Relaxed structures: Mg4LaY

In Mg4LaY, one Y atom in 8 was replaced by Ca or Hf. All runs used one cell of 48 atoms, in which the atoms and the lattice relaxed.

Mg4LaY (F-43m), relaxed in r2SCAN (our DFT code):
{"group": "F-43m", "cell": {"a": 8.669}, "sites": [["La", "4a", 0, 0, 0], ["Mg", "16e", 0.1246, 0.1246, 0.3754], ["Y", "4d", 0.25, 0.25, 0.75]]}

Mg4LaY (F-43m), relaxed in PBEsol (VASP):
{"group": "F-43m", "cell": {"a": 8.571}, "sites": [["La", "4a", 0, 0, 0], ["Mg", "16e", 0.1247, 0.1247, 0.3753], ["Y", "4d", 0.25, 0.25, 0.75]]}

Mg4LaY (F-43m), relaxed in rVV10 (our DFT code):
{"group": "F-43m", "cell": {"a": 8.626}, "sites": [["La", "4a", 0, 0, 0], ["Mg", "16e", 0.1246, 0.1246, 0.3754], ["Y", "4d", 0.25, 0.25, 0.75]]}

Mg4LaY (F-43m), relaxed in r2SCAN+SOC (our DFT code):
{"group": "F-43m", "cell": {"a": 8.669}, "sites": [["La", "4a", 0, 0, 0], ["Mg", "16e", 0.1246, 0.1246, 0.3754], ["Y", "4d", 0.25, 0.25, 0.75]]}

Mg4LaY (F-43m), relaxed in HSE06 (our DFT code):
{"group": "F-43m", "cell": {"a": 8.685}, "sites": [["La", "4a", 0, 0, 0], ["Mg", "16e", 0.1247, 0.1247, 0.3753], ["Y", "4d", 0.25, 0.25, 0.75]]}

Mg4LaY (F-43m), relaxed in HISS (our DFT code):
{"group": "F-43m", "cell": {"a": 8.712}, "sites": [["La", "4a", 0, 0, 0], ["Mg", "16e", 0.1247, 0.1247, 0.3753], ["Y", "4d", 0.25, 0.25, 0.75]]}

Ca substituting for Y in Mg4LaY (F-43m), 1 in 8, relaxed in r2SCAN (our DFT code):
{"group": "F-43m", "cell": {"a": 17.367}, "sites": [["Ca", "4d", 0.25, 0.25, 0.75], ["La", "16e", 0.1244, 0.1244, 0.6244], ["La", "16e", 0.1257, 0.1257, 0.1257], ["Mg", "16e", 0.0625, 0.0625, 0.9375], ["Mg", "16e", 0.0627, 0.0627, 0.4373], ["Mg", "48h", 0.0611, 0.1867, 0.8133], ["Mg", "48h", 0.0626, 0.1873, 0.3127], ["Y", "4c", 0.25, 0.25, 0.25], ["Y", "24f", 0, 0, 0.2502]]}

Ca substituting for Y in Mg4LaY (F-43m), 1 in 8, relaxed in PBEsol (VASP):
{"group": "F-43m", "cell": {"a": 17.175}, "sites": [["Ca", "4d", 0.25, 0.25, 0.75], ["La", "16e", 0.1239, 0.1239, 0.6239], ["La", "16e", 0.1258, 0.1258, 0.1258], ["Mg", "16e", 0.0625, 0.0625, 0.9375], ["Mg", "16e", 0.0626, 0.0626, 0.4374], ["Mg", "48h", 0.0611, 0.1868, 0.8132], ["Mg", "48h", 0.0627, 0.1873, 0.3127], ["Y", "4c", 0.25, 0.25, 0.25], ["Y", "24f", 0, 0, 0.2501]]}

Ca substituting for Y in Mg4LaY (F-43m), 1 in 8, relaxed in rVV10 (our DFT code):
{"group": "F-43m", "cell": {"a": 17.279}, "sites": [["Ca", "4d", 0.25, 0.25, 0.75], ["La", "16e", 0.1243, 0.1243, 0.6243], ["La", "16e", 0.1256, 0.1256, 0.1256], ["Mg", "16e", 0.0625, 0.0625, 0.9375], ["Mg", "16e", 0.0627, 0.0627, 0.4373], ["Mg", "48h", 0.0613, 0.1868, 0.8132], ["Mg", "48h", 0.0627, 0.1872, 0.3128], ["Y", "4c", 0.25, 0.25, 0.25], ["Y", "24f", 0, 0, 0.2503]]}

Ca substituting for Y in Mg4LaY (F-43m), 1 in 8, relaxed in r2SCAN+SOC (our DFT code):
{"group": "F-43m", "cell": {"a": 17.367}, "sites": [["Ca", "4d", 0.25, 0.25, 0.75], ["La", "16e", 0.1243, 0.1243, 0.6243], ["La", "16e", 0.1256, 0.1256, 0.1256], ["Mg", "16e", 0.0625, 0.0625, 0.9375], ["Mg", "16e", 0.0627, 0.0627, 0.4373], ["Mg", "48h", 0.0611, 0.1867, 0.8133], ["Mg", "48h", 0.0626, 0.1873, 0.3127], ["Y", "4c", 0.25, 0.25, 0.25], ["Y", "24f", 0, 0, 0.2502]]}

Ca substituting for Y in Mg4LaY (F-43m), 1 in 8, relaxed in HSE06 (our DFT code):
{"group": "F-43m", "cell": {"a": 17.401}, "sites": [["Ca", "4d", 0.25, 0.25, 0.75], ["La", "16e", 0.1244, 0.1244, 0.6244], ["La", "16e", 0.1256, 0.1256, 0.1256], ["Mg", "16e", 0.0624, 0.0624, 0.9376], ["Mg", "16e", 0.0626, 0.0626, 0.4374], ["Mg", "48h", 0.0609, 0.1867, 0.8133], ["Mg", "48h", 0.0626, 0.1873, 0.3127], ["Y", "4c", 0.25, 0.25, 0.25], ["Y", "24f", 0, 0, 0.2502]]}

Hf substituting for Y in Mg4LaY (F-43m), 1 in 8, relaxed in r2SCAN (our DFT code):
{"group": "F-43m", "cell": {"a": 17.265}, "sites": [["Hf", "4d", 0.25, 0.25, 0.75], ["La", "16e", 0.124, 0.124, 0.124], ["La", "16e", 0.1266, 0.1266, 0.6266], ["Mg", "16e", 0.0628, 0.0628, 0.4372], ["Mg", "16e", 0.063, 0.063, 0.937], ["Mg", "48h", 0.0626, 0.1875, 0.3125], ["Mg", "48h", 0.0655, 0.1884, 0.8116], ["Y", "4c", 0.25, 0.25, 0.25], ["Y", "24f", 0, 0, 0.2501]]}

Hf substituting for Y in Mg4LaY (F-43m), 1 in 8, relaxed in PBEsol (VASP):
{"group": "F-43m", "cell": {"a": 17.076}, "sites": [["Hf", "4d", 0.25, 0.25, 0.75], ["La", "16e", 0.124, 0.124, 0.124], ["La", "16e", 0.1272, 0.1272, 0.6272], ["Mg", "16e", 0.0627, 0.0627, 0.4373], ["Mg", "16e", 0.063, 0.063, 0.937], ["Mg", "48h", 0.0625, 0.1874, 0.3126], ["Mg", "48h", 0.0652, 0.1883, 0.8117], ["Y", "4c", 0.25, 0.25, 0.25], ["Y", "24f", 0, 0, 0.2502]]}

Hf substituting for Y in Mg4LaY (F-43m), 1 in 8, relaxed in rVV10 (our DFT code):
{"group": "F-43m", "cell": {"a": 17.19}, "sites": [["Hf", "4d", 0.25, 0.25, 0.75], ["La", "16e", 0.1241, 0.1241, 0.1241], ["La", "16e", 0.1269, 0.1269, 0.6269], ["Mg", "16e", 0.0628, 0.0628, 0.4372], ["Mg", "16e", 0.063, 0.063, 0.937], ["Mg", "48h", 0.0625, 0.1874, 0.3126], ["Mg", "48h", 0.0651, 0.1882, 0.8118], ["Y", "4c", 0.25, 0.25, 0.25], ["Y", "24f", 0, 0, 0.2502]]}

Hf substituting for Y in Mg4LaY (F-43m), 1 in 8, relaxed in r2SCAN+SOC (our DFT code):
{"group": "F-43m", "cell": {"a": 17.27}, "sites": [["Hf", "4d", 0.25, 0.25, 0.75], ["La", "16e", 0.1242, 0.1242, 0.1242], ["La", "16e", 0.1265, 0.1265, 0.6265], ["Mg", "16e", 0.0628, 0.0628, 0.4372], ["Mg", "16e", 0.063, 0.063, 0.937], ["Mg", "48h", 0.0626, 0.1875, 0.3125], ["Mg", "48h", 0.0655, 0.1885, 0.8115], ["Y", "4c", 0.25, 0.25, 0.25], ["Y", "24f", 0, 0, 0.25]]}

Hf substituting for Y in Mg4LaY (F-43m), 1 in 8, relaxed in HSE06 (our DFT code):
{"group": "F-43m", "cell": {"a": 17.301}, "sites": [["Hf", "4d", 0.25, 0.25, 0.75], ["La", "16e", 0.1238, 0.1238, 0.1238], ["La", "16e", 0.1267, 0.1267, 0.6267], ["Mg", "16e", 0.0628, 0.0628, 0.4372], ["Mg", "16e", 0.0629, 0.0629, 0.9371], ["Mg", "48h", 0.0626, 0.1875, 0.3125], ["Mg", "48h", 0.0656, 0.1885, 0.8115], ["Y", "4c", 0.25, 0.25, 0.25], ["Y", "24f", 0, 0, 0.2502]]}

Hf substituting for Y in Mg4LaY (F-43m), 1 in 8, relaxed in HISS (our DFT code):
{"group": "F-43m", "cell": {"a": 17.35}, "sites": [["Hf", "4d", 0.25, 0.25, 0.75], ["La", "16e", 0.1239, 0.1239, 0.1239], ["La", "16e", 0.1264, 0.1264, 0.6264], ["Mg", "16e", 0.0628, 0.0628, 0.4372], ["Mg", "16e", 0.063, 0.063, 0.937], ["Mg", "48h", 0.0626, 0.1876, 0.3124], ["Mg", "48h", 0.0658, 0.1886, 0.8114], ["Y", "4c", 0.25, 0.25, 0.25], ["Y", "24f", 0, 0, 0.2501]]}
